Magnetic moments of Na3CrCo2O6 (C2/m)

The starting structure is that of Na3SbCo2O6 (P-1), with Sb replaced by Cr.

VASP relaxed the atoms and the lattice in PBE+U, with PBE PAW potentials (O, Na_pv, Cr_pv, Co), a 520 eV cutoff, Gaussian smearing of 0.05 eV, U = 3.7 eV on Cr d, U = 3.32 eV on Co d and 5×5×4 k-points along the computed cell's own vectors. r2SCAN was run once at that geometry, with no U, from the same starting spins. Its potential for Cr has the 3p shell in the core. The spins are collinear and spin–orbit coupling is left out, so no moment has an orbital part. An atom's moment is the part within a sphere round it, so the atoms' moments needn't add up to the cell's. In a test, such moments on V to Ni lay typically 0.2 to 0.4 μB from measured ordered moments. In a test, a search of spin orders like the one below ended with antiparallel spins for three in four known antiferromagnets, and with parallel ones for seven in eight ferromagnets.

Computing times, on virtual CPUs of a shared server
Method | k-points | Work | Runs | Total CPU time
PBE+U (VASP) | 5×5×4 | 1 cell of 12 atoms, relaxed | 21 | 14 h
r2SCAN (VASP) | 5×5×4 | 1 cell of 12 atoms, fixed geometry | 1 | 8.6 min
A total includes any relaxation, mostly from another method's geometry, and further runs for band edges, spin states, other properties or references, whose cells and meshes can differ.

The PBE+U formation energy is against the pure elements, each relaxed by the same method but with no U on Cr or Co. It includes the fitted corrections of Wang et al. (2021) that the Materials Project uses: −0.687 eV for each O, −1.999 eV for each Cr and −1.638 eV for each Co. In a test on known compounds, such values lay typically 0.05 eV per atom from measured enthalpies, and over 0.18 in one case of ten. It doesn't show whether the crystal is stable against other compounds.

Net spin moment of the 12-atom cell: PBE+U gives 3.00 μB, r2SCAN gives 3.00 μB
Formation energy: PBE+U gives −1.800 eV/atom
Volume: PBE+U gives 10.00 Å³ per atom

In PBE+U the state given has parallel spins, and a gap at the computed k-points. Its spins started with sizes of 4 μB on Cr and 0.6 μB on Co. The crystal was first relaxed from a start with parallel spins, and two other patterns of signs were then tried at that geometry. The first state is the one given. The nearest other had antiparallel spins that cancel, and lay within 1 meV per atom of Cr of it, above or below. So small a difference leaves the true order open. The same was done from high starting moments on Co, which ended 53 meV per atom higher, with up to 3.1 μB on Co. The relaxation kept the symmetry of the atoms and their starting spins. Any distortions of under 0.02 Å were then averaged out. The crystal started in the space group P-1 and ended in C2/m.

The crystal is monoclinic, C2/m (No. 12), with a = 5.110 Å, b = 8.852 Å, c = 5.573 Å, β = 107.8°. These and the sites are of the conventional cell, and the computed one has 12 atoms.

Element | Site | Position | Spin moment in PBE+U (μB) | Spin moment in r2SCAN (μB)
O | 4i | 0.7226, 0, 0.1937 | −0.02 | −0.01
O | 8j | 0.2353, 0.1710, 0.1929 | −0.02 | −0.01
Na | 2d | 0, 1/2, 1/2 | 0.00 | 0.00
Na | 4h | 0, 0.1679, 1/2 | 0.00 | 0.00
Cr | 2a | 0, 0, 0 | 2.93 | 2.85
Co | 4g | 0, 1/3, 0 | 0.05 | 0.06